Relaxed structures: AgAlSe2

In AgAlSe2, every Al atom was replaced by Sc or Ga. Each began in the structure of AgAlSe2, and the atoms and the lattice relaxed within its symmetry.

AgAlSe2 (R-3m), relaxed in optB88-vdW (VASP):
{"group": "R-3m", "cell": {"a": 3.758, "c": 23.177}, "sites": [["Ag", "3a", 0, 0, 0], ["Al", "3b", 0, 0, 0.5], ["Se", "6c", 0, 0, 0.1075]]}

AgAlSe2 (R-3m), relaxed in LDA (SIESTA):
{"group": "R-3m", "cell": {"a": 3.689, "c": 22.832}, "sites": [["Ag", "3a", 0, 0, 0], ["Al", "3b", 0, 0, 0.5], ["Se", "6c", 0, 0, 0.1072]]}

AgScSe2 (R-3m), relaxed in HSE06 (our DFT code):
{"group": "R-3m", "cell": {"a": 3.967, "c": 23.509}, "sites": [["Ag", "3a", 0, 0, 0], ["Sc", "3b", 0, 0, 0.5], ["Se", "6c", 0, 0, 0.1052]]}

AgScSe2 (R-3m), relaxed in PBEsol (our DFT code):
{"group": "R-3m", "cell": {"a": 3.889, "c": 23.348}, "sites": [["Ag", "3a", 0, 0, 0], ["Sc", "3b", 0, 0, 0.5], ["Se", "6c", 0, 0, 0.1043]]}

AgScSe2 (R-3m), relaxed in r2SCAN (our DFT code):
{"group": "R-3m", "cell": {"a": 3.941, "c": 23.533}, "sites": [["Ag", "3a", 0, 0, 0], ["Sc", "3b", 0, 0, 0.5], ["Se", "6c", 0, 0, 0.1047]]}

AgScSe2 (R-3m), relaxed in optB88-vdW (VASP):
{"group": "R-3m", "cell": {"a": 3.93, "c": 23.727}, "sites": [["Ag", "3a", 0, 0, 0], ["Sc", "3b", 0, 0, 0.5], ["Se", "6c", 0, 0, 0.1046]]}

AgScSe2 (R-3m), relaxed in LDA (SIESTA):
{"group": "R-3m", "cell": {"a": 3.831, "c": 23.366}, "sites": [["Ag", "3a", 0, 0, 0], ["Sc", "3b", 0, 0, 0.5], ["Se", "6c", 0, 0, 0.1043]]}

AgGaSe2 (R-3m), unstable to distortion according to a learned potential, relaxed in HSE06 (our DFT code):
{"group": "R-3m", "cell": {"a": 3.805, "c": 23.094}, "sites": [["Ag", "3a", 0, 0, 0], ["Ga", "3b", 0, 0, 0.5], ["Se", "6c", 0, 0, 0.1073]]}

AgGaSe2 (R-3m), unstable to distortion according to a learned potential, relaxed in optB88-vdW (VASP):
{"group": "R-3m", "cell": {"a": 3.822, "c": 23.338}, "sites": [["Ag", "3a", 0, 0, 0], ["Ga", "3b", 0, 0, 0.5], ["Se", "6c", 0, 0, 0.1066]]}

AgGaSe2 (R-3m), unstable to distortion according to a learned potential, relaxed in LDA (SIESTA):
{"group": "R-3m", "cell": {"a": 3.74, "c": 22.977}, "sites": [["Ag", "3a", 0, 0, 0], ["Ga", "3b", 0, 0, 0.5], ["Se", "6c", 0, 0, 0.1065]]}

AgGaSe2 (R-3m), held on the lattice of AgAlSe2, relaxed in HSE06 (our DFT code):
{"group": "R-3m", "cell": {"a": 3.748, "c": 22.989}, "sites": [["Ag", "3a", 0, 0, 0], ["Ga", "3b", 0, 0, 0.5], ["Se", "6c", 0, 0, 0.1069]]}

AgGaSe2 (R-3m), held on the lattice of AgAlSe2, relaxed in PBEsol (our DFT code):
{"group": "R-3m", "cell": {"a": 3.717, "c": 22.814}, "sites": [["Ag", "3a", 0, 0, 0], ["Ga", "3b", 0, 0, 0.5], ["Se", "6c", 0, 0, 0.1063]]}

AgGaSe2 (R-3m), held on the lattice of AgAlSe2, relaxed in r2SCAN (our DFT code):
{"group": "R-3m", "cell": {"a": 3.737, "c": 22.998}, "sites": [["Ag", "3a", 0, 0, 0], ["Ga", "3b", 0, 0, 0.5], ["Se", "6c", 0, 0, 0.1065]]}

AgGaSe2 (R-3m), held on the lattice of AgAlSe2, relaxed in optB88-vdW (VASP):
{"group": "R-3m", "cell": {"a": 3.758, "c": 23.177}, "sites": [["Ag", "3a", 0, 0, 0], ["Ga", "3b", 0, 0, 0.5], ["Se", "6c", 0, 0, 0.1063]]}

AgGaSe2 (R-3m), held on the lattice of AgAlSe2, relaxed in LDA (SIESTA):
{"group": "R-3m", "cell": {"a": 3.689, "c": 22.833}, "sites": [["Ag", "3a", 0, 0, 0], ["Ga", "3b", 0, 0, 0.5], ["Se", "6c", 0, 0, 0.1062]]}
